Relaxed structures: WO3

Biaxial strain was applied to WO3 in the (001) plane. Positive strain is tensile. The atoms and the rest of the lattice relaxed, so that the only stress is the imposed one.

WO3 (Pbcn), -1% biaxial strain in the (001) plane, relaxed in HSE06:
{"group": "Pbcn", "cell": {"a": 7.474, "b": 7.65, "c": 7.683}, "sites": [["O", "8d", 0.0019, 0.2663, 0.009], ["O", "8d", 0.2348, 0.0041, 0.508], ["O", "8d", 0.2389, 0.2542, 0.7568], ["W", "8d", 0.2382, 0.2759, 0.5284]]}

WO3 (Pbcn), -1% biaxial strain in the (001) plane, relaxed in PBEsol:
{"group": "Pbcn", "cell": {"a": 7.492, "b": 7.62, "c": 7.555}, "sites": [["O", "8d", 0.0041, 0.278, 0.5306], ["O", "8d", 0.2177, 0.2551, 0.2555], ["O", "8d", 0.2237, 0.0055, 0.0036], ["W", "8d", 0.2322, 0.2754, 0.0181]]}

WO3 (Pbcn), -1% biaxial strain in the (001) plane, relaxed in r2SCAN:
{"group": "Pbcn", "cell": {"a": 7.404, "b": 7.642, "c": 7.538}, "sites": [["O", "8d", 0.0029, 0.287, 0.5364], ["O", "8d", 0.2117, 0.2577, 0.2562], ["O", "8d", 0.2135, 0.0053, 0.0056], ["W", "8d", 0.2349, 0.2797, 0.0205]]}

WO3 (Pbcn), -1% biaxial strain in the (001) plane, relaxed in r2SCAN+rVV10+SOC:
{"group": "Pbcn", "cell": {"a": 7.266, "b": 7.599, "c": 7.514}, "sites": [["O", "8d", 0.0018, 0.2956, 0.5421], ["O", "8d", 0.2022, 0.0065, 0.0083], ["O", "8d", 0.2063, 0.2607, 0.2586], ["W", "8d", 0.2414, 0.2812, 0.0244]]}

WO3 (Pbcn), -2% biaxial strain in the (001) plane, relaxed in HSE06:
{"group": "Pbcn", "cell": {"a": 7.399, "b": 7.573, "c": 7.765}, "sites": [["O", "8d", 0.0011, 0.2213, 0.0053], ["O", "8d", 0.2208, 0.4956, 0.5095], ["O", "8d", 0.2433, 0.2453, 0.7576], ["W", "8d", 0.2456, 0.2258, 0.5331]]}

WO3 (Pbcn), -2% biaxial strain in the (001) plane, relaxed in PBEsol:
{"group": "Pbcn", "cell": {"a": 7.416, "b": 7.543, "c": 7.732}, "sites": [["O", "8d", 0.0013, 0.2136, 0.4859], ["O", "8d", 0.2118, 0.4948, 0.5084], ["O", "8d", 0.2361, 0.2452, 0.7586], ["W", "8d", 0.2436, 0.2706, 0.0305]]}

WO3 (Pbcn), -2% biaxial strain in the (001) plane, relaxed in r2SCAN:
{"group": "Pbcn", "cell": {"a": 7.329, "b": 7.565, "c": 7.695}, "sites": [["O", "8d", 0.0006, 0.2082, 0.0282], ["O", "8d", 0.2062, 0.4948, 0.5096], ["O", "8d", 0.2197, 0.2417, 0.7587], ["W", "8d", 0.2458, 0.224, 0.5314]]}

WO3 (Pbcn), -3% biaxial strain in the (001) plane, relaxed in HSE06:
{"group": "Pbcn", "cell": {"a": 7.323, "b": 7.496, "c": 7.798}, "sites": [["O", "8d", 0.0005, 0.2105, 0.014], ["O", "8d", 0.2091, 0.4956, 0.5096], ["O", "8d", 0.2347, 0.2441, 0.7579], ["W", "8d", 0.2486, 0.2276, 0.5353]]}

WO3 (Pbcn), -3% biaxial strain in the (001) plane, relaxed in PBEsol:
{"group": "Pbcn", "cell": {"a": 7.341, "b": 7.466, "c": 7.765}, "sites": [["O", "8d", 0.0001, 0.2042, 0.4809], ["O", "8d", 0.2024, 0.4952, 0.5086], ["O", "8d", 0.23, 0.2439, 0.7594], ["W", "8d", 0.2493, 0.269, 0.033]]}

WO3 (Pbcn), -3% biaxial strain in the (001) plane, relaxed in r2SCAN:
{"group": "Pbcn", "cell": {"a": 7.255, "b": 7.488, "c": 7.744}, "sites": [["O", "8d", 0.0008, 0.2026, 0.4682], ["O", "8d", 0.1996, 0.4948, 0.5105], ["O", "8d", 0.2169, 0.2404, 0.7596], ["W", "8d", 0.2485, 0.2728, 0.0355]]}

WO3 (Pbcn), -3% biaxial strain in the (001) plane, relaxed in r2SCAN+rVV10+SOC:
{"group": "Pbcn", "cell": {"a": 7.119, "b": 7.446, "c": 7.646}, "sites": [["O", "8d", 0.0013, 0.1956, 0.4547], ["O", "8d", 0.1916, 0.4935, 0.5124], ["O", "8d", 0.2033, 0.2365, 0.762], ["W", "8d", 0.2497, 0.2751, 0.0365]]}

WO3 (Pbcn), -3% biaxial strain in the (001) plane, other dimensions held, relaxed in HSE06:
{"group": "Pbcn", "cell": {"a": 7.323, "b": 7.496, "c": 7.572}, "sites": [["O", "8d", 0.0033, 0.2092, 0.463], ["O", "8d", 0.2051, 0.4948, 0.507], ["O", "8d", 0.2147, 0.2414, 0.7576], ["W", "8d", 0.2352, 0.272, 0.03]]}

WO3 (Pbcn), -3% biaxial strain in the (001) plane, other dimensions held, relaxed in PBEsol:
{"group": "Pbcn", "cell": {"a": 7.341, "b": 7.466, "c": 7.516}, "sites": [["O", "8d", 0.0047, 0.2042, 0.4572], ["O", "8d", 0.1999, 0.4936, 0.5051], ["O", "8d", 0.2088, 0.2404, 0.7574], ["W", "8d", 0.233, 0.2695, 0.0258]]}

WO3 (Pbcn), -3% biaxial strain in the (001) plane, other dimensions held, relaxed in r2SCAN:
{"group": "Pbcn", "cell": {"a": 7.255, "b": 7.488, "c": 7.465}, "sites": [["O", "8d", 0.004, 0.2026, 0.9498], ["O", "8d", 0.1972, 0.4933, 0.0066], ["O", "8d", 0.2007, 0.2377, 0.2579], ["W", "8d", 0.2352, 0.2737, 0.5275]]}

WO3 (Pbcn), -3% biaxial strain in the (001) plane, other dimensions held, relaxed in r2SCAN+rVV10+SOC:
{"group": "Pbcn", "cell": {"a": 7.119, "b": 7.446, "c": 7.424}, "sites": [["O", "8d", 0.0007, 0.1951, 0.946], ["O", "8d", 0.1893, 0.4919, 0.0079], ["O", "8d", 0.195, 0.2347, 0.2599], ["W", "8d", 0.2479, 0.2784, 0.5272]]}
